Relaxed structures: PbGeSi14

One point defect at a time was put into PbGeSi14: Pb interstitial; Li interstitial; Cu interstitial. The perfect cell has 32 atoms. Its lattice was held, and the atoms relaxed.

A neutral Pb interstitial in PbGeSi14 (P-42m), 32-atom cell, relaxed in PBEsol (Quantum ESPRESSO):
33
Lattice="5.524 -5.524 0 -5.524 -5.524 0 5.524 0 -11.0551" pbc="T T T"
Ge 5.464 -10.969 -10.865
Si 2.852 -8.368 -10.886
Si 4.1 -4.127 -9.798
Si 1.467 -6.857 -9.719
Si 6.886 -6.934 -9.668
Si 4.12 -9.679 -9.434
Si 5.531 -2.746 -8.59
Si 2.784 -5.433 -8.378
Si 5.519 -8.255 -8.26
Si 8.247 -5.576 -8.206
Si 3.958 -6.974 -7.081
Si 6.657 -4.108 -7.111
Si 4.28 -1.528 -7.08
Si 1.572 -3.947 -7.028
Si 3.422 -10.255 -5.893
Si 2.458 -8.16 -5.765
Si 2.956 -2.749 -5.596
Pb 5.365 -5.664 -5.394
Pb 0.322 -5.533 -5.423
Si 2.211 -0.767 -4.64
Si 3.991 -4.048 -3.95
Si 1.601 -7.125 -3.811
Pb -1.531 -3.74 -3.339
Si -0.026 -8.356 -2.659
Si 2.794 -5.507 -2.557
Si 0.505 -2.278 -2.377
Si -3.304 -6.143 -2.336
Si 1.311 -9.723 -1.309
Si -1.386 -7.034 -1.284
Si 4.19 -6.854 -1.207
Si 1.431 -4.113 -1.223
Si 2.71 -8.29 -0.037
Ge -0.025 -5.546 -0.007

A neutral Li interstitial in PbGeSi14 (P-42m), 32-atom cell, relaxed in PBEsol (Quantum ESPRESSO):
{"group": "F222", "cell": {"a": 11.048, "b": 11.048, "c": 22.11}, "sites": [["Ge", "8i", 0.25, 0.0004, 0.75], ["Li", "4a", 0, 0, 0], ["Pb", "8e", 0.2427, 0, 0.5], ["Si", "8f", 0, 0.25, 0.5], ["Si", "8g", 0, 0, 0.1281], ["Si", "8g", 0, 0, 0.372], ["Si", "8h", 0.25, 0.25, 0.1304], ["Si", "8h", 0.25, 0.25, 0.6281], ["Si", "8j", 0.0007, 0.25, 0.75], ["Si", "16k", 0.114, 0.1366, 0.5692], ["Si", "16k", 0.119, 0.1364, 0.0693], ["Si", "16k", 0.1236, 0.1242, 0.311], ["Si", "16k", 0.125, 0.1255, 0.8119]]}

A neutral Cu interstitial in PbGeSi14 (P-42m), 32-atom cell, relaxed in PBEsol (Quantum ESPRESSO):
{"group": "F222", "cell": {"a": 11.048, "b": 11.048, "c": 22.11}, "sites": [["Cu", "4a", 0, 0, 0], ["Ge", "8i", 0.25, 0.0009, 0.25], ["Pb", "8e", 0.2385, 0, 0.5], ["Si", "8f", 0, 0.2471, 0], ["Si", "8g", 0, 0, 0.1278], ["Si", "8g", 0, 0, 0.372], ["Si", "8h", 0.25, 0.25, 0.129], ["Si", "8h", 0.25, 0.25, 0.6285], ["Si", "8j", 0.0008, 0.25, 0.75], ["Si", "16k", 0.1127, 0.1384, 0.5695], ["Si", "16k", 0.1189, 0.1332, 0.0683], ["Si", "16k", 0.1239, 0.125, 0.3114], ["Si", "16k", 0.125, 0.1248, 0.8117]]}
